Relaxed structures: Ba3V2O8

In Ba3V2O8, one V atom in 4 was replaced by Y, Rh or Lu. All runs used one cell of 26 atoms, in which the atoms and the lattice relaxed.

Y substituting for V in Ba3V2O8 (R-3m), 1 in 4, relaxed in HSE06:
26
Lattice="-5.7381 -0.002 0.0007 2.8672 -5.3088 0.0736 -0.0006 3.3321 14.1053" pbc="T T T"
O -0.001 -4.299 0.208
Y -2.873 -1.68 1.628
O -0.719 -1.139 2.113
O 0.71 -1.145 2.112
O -2.856 -3.545 2.454
Ba -0.011 -3.514 2.855
O -2.87 -0.351 4.444
Ba -0.003 0.145 4.412
O -1.485 -2.69 5.12
O 1.479 -2.687 5.11
V -2.873 -1.772 5.451
O -0.012 0.496 6.996
O -2.878 -1.279 7.06
Ba -2.868 1.577 7.107
V -0.005 0.078 8.631
O 0 -1.609 8.887
O -4.35 0.799 9.299
O -1.4 0.791 9.303
Ba -2.873 -1.732 9.706
Ba -2.872 1.567 11.548
O -1.361 -1.135 11.906
O 1.355 -1.132 11.904
O -0.006 1.24 12.387
V -0.003 -0.419 12.651
O -2.877 0.965 13.871
Ba -2.872 -1.609 14.107

Y substituting for V in Ba3V2O8 (R-3m), 1 in 4, relaxed in PBEsol:
26
Lattice="-5.6723 0.0003 -0.0002 2.8365 -5.2173 0.0481 0.0002 3.3419 14.0552" pbc="T T T"
O -0.002 -4.184 0.194
Y -2.838 -1.594 1.577
O -0.721 -1.08 2.1
O 0.716 -1.079 2.099
O -2.841 -3.456 2.406
Ba -0.001 -3.446 2.821
Ba -0.002 0.152 4.401
O -2.839 -0.266 4.494
O -1.444 -2.642 5.065
O 1.441 -2.642 5.067
V -2.838 -1.73 5.445
O 0 0.453 6.953
O -2.837 -1.289 7.086
Ba -2.839 1.536 7.076
V -0.002 0.055 8.608
O -0.003 -1.639 8.912
O -4.277 0.795 9.269
O -1.398 0.797 9.268
Ba -2.838 -1.731 9.687
Ba -2.838 1.63 11.445
O -1.362 -1.01 11.825
O 1.357 -1.01 11.826
O -0.002 1.389 12.266
V -0.002 -0.286 12.575
O -2.836 1.047 13.772
Ba -2.839 -1.496 14.013

Y substituting for V in Ba3V2O8 (R-3m), 1 in 4, relaxed in r2SCAN:
26
Lattice="-5.7284 0.0013 0.0011 2.8654 -5.2515 0.0375 -0.0035 3.3918 14.2007" pbc="T T T"
O -0.002 -4.203 0.173
Y -2.867 -1.603 1.578
O -0.728 -1.078 2.115
O 0.723 -1.08 2.115
O -2.863 -3.463 2.424
Ba -0.004 -3.464 2.841
Ba -0.003 0.152 4.45
O -2.869 -0.249 4.571
O -1.471 -2.626 5.111
O 1.464 -2.629 5.108
V -2.868 -1.725 5.503
O -0.004 0.441 7.032
O -2.87 -1.313 7.149
Ba -2.867 1.576 7.145
V -0.003 0.068 8.692
O -0.004 -1.623 9.013
O -4.334 0.814 9.348
O -1.398 0.817 9.348
Ba -2.87 -1.736 9.787
Ba -2.869 1.655 11.553
O -1.368 -0.987 11.949
O 1.358 -0.987 11.95
O -0.005 1.408 12.385
V -0.005 -0.266 12.696
O -2.869 1.1 13.91
Ba -2.869 -1.485 14.146

Y substituting for V in Ba3V2O8 (R-3m), 1 in 4, relaxed in HISS:
26
Lattice="-5.7101 -0.0013 0.0004 2.8539 -5.2764 0.0687 -0.0003 3.3242 14.0565" pbc="T T T"
O -0.003 -4.266 0.195
Y -2.859 -1.647 1.618
O -0.709 -1.122 2.101
O 0.703 -1.126 2.102
O -2.852 -3.51 2.449
Ba -0.006 -3.496 2.843
O -2.855 -0.36 4.421
Ba -0.003 0.139 4.399
O -1.478 -2.678 5.1
O 1.473 -2.675 5.094
V -2.858 -1.767 5.429
O -2.861 -1.274 7.027
O -0.008 0.485 6.982
Ba -2.855 1.565 7.084
V -0.003 0.072 8.607
O 0.004 -1.605 8.869
O -4.332 0.793 9.268
O -1.389 0.783 9.27
Ba -2.859 -1.733 9.68
Ba -2.858 1.575 11.492
O -1.351 -1.093 11.857
O 1.345 -1.092 11.857
O -0.004 1.264 12.334
V -0.003 -0.385 12.601
O -2.861 0.985 13.817
Ba -2.858 -1.584 14.049

Rh substituting for V in Ba3V2O8 (R-3m), 1 in 4, relaxed in HSE06:
26
Lattice="-5.829 -0.011 -0.0358 2.9049 -5.0545 0.0368 0.0953 3.3191 14.1647" pbc="T T T"
Ba -5.666 -0.11 -0.013
O -0.436 -3.122 0.149
Rh -2.801 -1.762 1.47
O -3.036 -3.409 2.146
O -4.291 -0.895 2.223
O -1.491 -0.738 2.152
Ba 0.095 -3.438 2.754
Ba 0.11 -0.07 4.397
O -1.456 -2.543 4.874
O -2.845 -0.132 5.036
O 1.59 -2.536 5.061
V -2.821 -1.758 5.54
O 0.183 -0.13 7.001
Ba -0.03 -3.358 7.111
O -2.68 -1.851 7.22
V 0.07 -0.052 8.676
O -4.379 0.744 9.242
O -1.345 0.767 9.157
O 0.062 -1.647 9.288
Ba -2.883 -1.72 9.8
Ba -2.886 1.657 11.403
O -1.377 -0.811 11.974
O 0.008 1.589 11.969
O 1.384 -0.802 12.263
V -0.049 0.023 12.64
O -3.18 1.835 13.935

Rh substituting for V in Ba3V2O8 (R-3m), 1 in 4, relaxed in PBEsol:
26
Lattice="-5.742 -0.0242 -0.0631 2.8501 -4.9853 0.0631 0.169 3.2421 14.067" pbc="T T T"
Ba -5.554 -0.138 -0.003
O -0.612 -2.992 0.204
Rh -2.646 -1.817 1.401
O -2.936 -3.442 2.154
O -4.146 -0.951 2.191
O -1.385 -0.752 2.153
Ba 0.125 -3.418 2.74
Ba 0.162 -0.099 4.34
O -1.378 -2.55 4.815
O 1.57 -2.53 5.032
O -2.771 -0.128 4.968
V -2.747 -1.759 5.486
O 0.218 -0.129 6.93
Ba -0.016 -3.337 7.063
O -2.59 -1.848 7.183
V 0.091 -0.057 8.617
O -1.333 0.764 9.108
O 0.082 -1.659 9.239
O -4.27 0.726 9.177
Ba -2.825 -1.714 9.727
Ba -2.818 1.622 11.299
O -1.343 -0.835 11.873
O 0.048 1.573 11.873
O 1.402 -0.815 12.267
V -0.046 0.021 12.587
O -3.044 1.752 13.789

Rh substituting for V in Ba3V2O8 (R-3m), 1 in 4, relaxed in r2SCAN:
26
Lattice="-5.8031 -0.0128 -0.0396 2.8904 -5.0326 0.04 0.1045 3.3022 14.2343" pbc="T T T"
Ba -5.641 -0.113 -0.013
O -0.439 -3.112 0.156
Rh -2.76 -1.774 1.472
O -2.994 -3.429 2.179
O -4.26 -0.906 2.235
O -1.444 -0.747 2.182
Ba 0.085 -3.418 2.772
Ba 0.102 -0.064 4.417
O -1.443 -2.536 4.903
O -2.837 -0.112 5.038
O 1.564 -2.527 5.071
V -2.819 -1.743 5.562
O 0.161 -0.11 7.03
Ba -0.021 -3.351 7.146
O -2.697 -1.822 7.259
V 0.061 -0.043 8.72
O -1.358 0.778 9.224
O 0.053 -1.647 9.335
O -4.355 0.755 9.289
Ba -2.874 -1.711 9.852
Ba -2.867 1.648 11.452
O -1.364 -0.826 12.025
O 0.028 1.586 12.023
O 1.408 -0.818 12.311
V -0.033 0.014 12.701
O -3.129 1.806 13.988

Rh substituting for V in Ba3V2O8 (R-3m), 1 in 4, relaxed in HISS:
26
Lattice="-5.7943 -0.0164 -0.0454 2.883 -5.0271 0.0461 0.1216 3.2902 14.0912" pbc="T T T"
Ba -5.623 -0.121 -0.012
O -0.496 -3.078 0.156
Rh -2.745 -1.781 1.442
O -2.998 -3.403 2.135
O -1.466 -0.753 2.139
O -4.226 -0.925 2.202
Ba 0.108 -3.43 2.753
Ba 0.125 -0.078 4.354
O -1.438 -2.537 4.846
O 1.592 -2.526 5.039
O -2.818 -0.142 5
V -2.795 -1.756 5.504
O 0.188 -0.126 6.97
Ba -0.022 -3.35 7.076
O -2.656 -1.844 7.174
V 0.076 -0.052 8.632
O -1.33 0.761 9.114
O 0.067 -1.637 9.242
O -4.349 0.733 9.189
Ba -2.86 -1.718 9.757
Ba -2.859 1.643 11.329
O -1.35 -0.817 11.909
O 0.026 1.567 11.907
O 1.383 -0.803 12.234
V -0.044 0.019 12.586
O -3.124 1.804 13.86

Lu substituting for V in Ba3V2O8 (R-3m), 1 in 4, spin-polarized, relaxed in HSE06:
26
Lattice="-5.9063 -0.001 -0.0641 2.9523 -5.1166 0.0639 0.1587 3.3206 14.2275" pbc="T T T"
O -0.748 -2.986 0.126
Lu -2.543 -1.949 1.28
O -3.043 -3.8 2.159
O -1.19 -0.59 2.157
O -4.137 -1.028 2.48
Ba 0.3 -3.591 2.846
Ba 0.149 -0.092 4.45
O -1.431 -2.592 4.84
O -2.806 -0.175 5.046
O 1.696 -2.606 5.118
V -2.781 -1.81 5.537
O 0.342 -0.184 7.056
Ba -0.03 -3.408 7.157
O -2.578 -1.918 7.211
V 0.125 -0.073 8.713
O -1.313 0.758 9.095
O 0.095 -1.669 9.334
O -4.414 0.745 9.281
Ba -2.897 -1.742 9.763
Ba -2.956 1.705 11.454
O -1.417 -0.764 11.948
O -0.052 1.603 11.95
O 1.308 -0.76 12.407
V -0.128 0.069 12.676
O -3.38 1.947 13.878
Ba -5.571 3.213 14.038

Lu substituting for V in Ba3V2O8 (R-3m), 1 in 4, spin-polarized, relaxed in PBEsol:
26
Lattice="-5.8313 0.0147 -0.0676 2.9284 -5.0422 0.067 0.1574 3.2626 14.125" pbc="T T T"
O -0.709 -2.949 0.147
Lu -2.558 -1.88 1.315
O -3.009 -3.705 2.179
O -1.2 -0.576 2.176
O -4.123 -0.969 2.34
Ba 0.266 -3.51 2.817
Ba 0.193 -0.117 4.389
O -1.39 -2.556 4.788
O -2.784 -0.128 4.999
O 1.642 -2.577 5.078
V -2.748 -1.77 5.494
O 0.343 -0.18 6.991
Ba -0.028 -3.351 7.096
O -2.532 -1.881 7.182
V 0.119 -0.069 8.66
O -1.329 0.765 9.064
O -4.34 0.767 9.231
O 0.093 -1.673 9.286
Ba -2.848 -1.709 9.714
Ba -2.884 1.666 11.331
O -1.376 -0.793 11.856
O -0.003 1.586 11.857
O 1.37 -0.797 12.305
V -0.08 0.044 12.592
O -3.31 1.897 13.742
Ba -5.49 3.169 13.972

Lu substituting for V in Ba3V2O8 (R-3m), 1 in 4, spin-polarized, relaxed in r2SCAN:
26
Lattice="-5.8707 -0.0079 -0.077 2.9285 -5.0885 0.077 0.1921 3.2865 14.2742" pbc="T T T"
O -0.718 -2.987 0.128
Lu -2.532 -1.94 1.297
O -2.977 -3.77 2.185
O -1.169 -0.64 2.184
O -4.107 -1.027 2.437
Ba 0.276 -3.563 2.849
Ba 0.167 -0.101 4.461
O -1.405 -2.592 4.869
O -2.792 -0.162 5.045
O 1.668 -2.594 5.123
V -2.77 -1.803 5.552
O 0.307 -0.18 7.08
Ba -0.011 -3.396 7.183
O -2.593 -1.904 7.243
V 0.118 -0.072 8.754
O -1.325 0.76 9.172
O -4.375 0.743 9.302
O 0.094 -1.677 9.378
Ba -2.874 -1.741 9.816
Ba -2.899 1.67 11.461
O -1.367 -0.802 11.986
O 0.009 1.579 11.986
O 1.38 -0.802 12.419
V -0.069 0.036 12.716
O -3.302 1.902 13.915
Ba -5.512 3.179 14.084

Lu substituting for V in Ba3V2O8 (R-3m), 1 in 4, spin-polarized, relaxed in HISS:
26
Lattice="-5.8633 -0.0064 -0.0698 2.9261 -5.0838 0.0698 0.1745 3.2927 14.2045" pbc="T T T"
O -0.726 -2.978 0.115
Lu -2.507 -1.949 1.257
O -1.168 -0.589 2.15
O -3.008 -3.79 2.154
O -4.104 -1.035 2.488
Ba 0.285 -3.563 2.856
Ba 0.137 -0.086 4.455
O -1.427 -2.576 4.848
O -2.791 -0.177 5.039
O 1.677 -2.586 5.117
V -2.77 -1.799 5.535
O 0.322 -0.174 7.056
Ba -0.029 -3.391 7.153
O -2.577 -1.902 7.199
V 0.117 -0.07 8.704
O -1.311 0.752 9.098
O 0.09 -1.656 9.318
O -4.389 0.738 9.259
Ba -2.873 -1.737 9.766
Ba -2.913 1.68 11.413
O -1.372 -0.775 11.926
O -0.019 1.572 11.928
O 1.333 -0.772 12.365
V -0.092 0.05 12.648
O -3.322 1.916 13.837
Ba -5.509 3.179 14
